Relaxed structures: Zr4CN3

Films of Zr4CN3 with (010) faces were cut to different thicknesses. Each has the bulk's composition, and bare surfaces. Indices refer to the conventional cell of the ordered crystal (C2/m). On the hexagonal axes of the simpler crystal in which C and N aren't told apart, (010) is of the type {11-20}. The in-plane lattice was held at the bulk's, and all atoms relaxed.

Zr4CN3 (C2/m), relaxed in PBEsol:
{"group": "C2/m", "cell": {"a": 12.237, "b": 3.189, "c": 5.519, "beta": 116.72}, "sites": [["C", "2d", 0, 0.5, 0.5], ["N", "2a", 0, 0, 0], ["N", "4i", 0.2486, 0, 0.2534], ["Zr", "4i", 0.1234, 0, 0.7909], ["Zr", "4i", 0.1247, 0.5, 0.2904]]}

The (010) surface of Zr4CN3 (C2/m), 4.8 Å film, relaxed in PBEsol:
24
Lattice="10.9304 -0.0001 0 -0.0091 5.5195 0 0 0 16.1891" pbc="T T F"
Zr 4.089 1.23 6.608
Zr 9.532 1.17 6.571
N 8.189 2.721 6.635
C -0.005 2.76 6.567
N 2.732 2.799 6.635
N 5.461 2.76 6.645
Zr 1.389 4.35 6.571
Zr 6.832 4.29 6.608
N 0 0 8.095
N 2.716 0.021 8.095
C 5.465 0 8.095
Zr 1.323 1.775 8.095
Zr 6.84 1.765 8.095
Zr 9.598 3.745 8.095
Zr 4.081 3.755 8.095
N 8.205 5.498 8.095
N 5.461 2.76 9.544
Zr 4.089 1.23 9.581
Zr 9.532 1.17 9.618
N 8.189 2.721 9.554
C -0.005 2.76 9.622
N 2.732 2.799 9.554
Zr 1.389 4.35 9.618
Zr 6.832 4.29 9.581

The (010) surface of Zr4CN3 (C2/m), 6.4 Å film, relaxed in PBEsol:
32
Lattice="10.9304 -0.0001 0 -0.0091 5.5195 0 0 0 17.7836" pbc="T T F"
Zr 9.521 1.175 6.537
Zr 1.4 4.344 6.537
Zr 4.116 1.192 6.599
C -0.005 2.76 6.622
Zr 6.806 4.328 6.599
N 8.181 2.741 6.727
N 2.741 2.778 6.727
N 5.461 2.76 6.741
N 0 0 7.946
C 5.465 0 7.966
N 8.204 0.004 7.95
N 2.718 5.516 7.95
Zr 1.342 1.765 8.079
Zr 6.831 1.782 8.139
Zr 4.091 3.737 8.139
Zr 9.58 3.755 8.079
Zr 9.56 0.977 9.644
Zr 1.361 4.542 9.644
Zr 4.119 0.995 9.704
Zr 6.802 4.525 9.704
C -0.005 2.76 9.817
N 2.734 2.764 9.833
N 5.461 2.76 9.838
N 8.187 2.756 9.833
N 0 0 11.042
N 8.21 0.019 11.056
N 2.711 5.501 11.056
C 5.465 0 11.161
Zr 1.345 1.568 11.185
Zr 6.87 1.585 11.247
Zr 4.051 3.935 11.247
Zr 9.576 3.951 11.185

The (010) surface of Zr4CN3 (C2/m), 8.0 Å film, relaxed in PBEsol:
40
Lattice="10.9304 -0.0001 0 -0.0091 5.5195 0 0 0 19.3782" pbc="T T F"
Zr 4.108 1.19 6.59
Zr 9.519 1.159 6.553
C -0.005 2.76 6.588
Zr 6.813 4.329 6.59
Zr 1.402 4.36 6.553
N 8.182 2.73 6.691
N 2.739 2.79 6.691
N 5.461 2.76 6.695
N 0 0 8.021
C 5.465 0 7.996
N 8.215 0.002 8.019
N 2.707 5.518 8.019
Zr 1.332 1.794 8.079
Zr 6.831 1.799 8.113
Zr 4.09 3.72 8.113
Zr 9.589 3.726 8.079
Zr 4.091 0.97 9.689
Zr 9.571 0.952 9.689
N 8.19 2.736 9.689
C -0.005 2.76 9.689
N 2.732 2.783 9.689
N 5.461 2.76 9.689
Zr 6.83 4.549 9.689
Zr 1.351 4.567 9.689
Zr 1.332 1.794 11.299
Zr 6.831 1.799 11.265
Zr 4.09 3.72 11.265
Zr 9.589 3.726 11.299
N 0 0 11.357
C 5.465 0 11.382
N 8.215 0.002 11.359
N 2.707 5.518 11.359
N 8.182 2.73 12.687
N 2.739 2.79 12.687
N 5.461 2.76 12.684
Zr 4.108 1.19 12.788
Zr 9.519 1.159 12.825
C -0.005 2.76 12.79
Zr 6.813 4.329 12.788
Zr 1.402 4.36 12.825
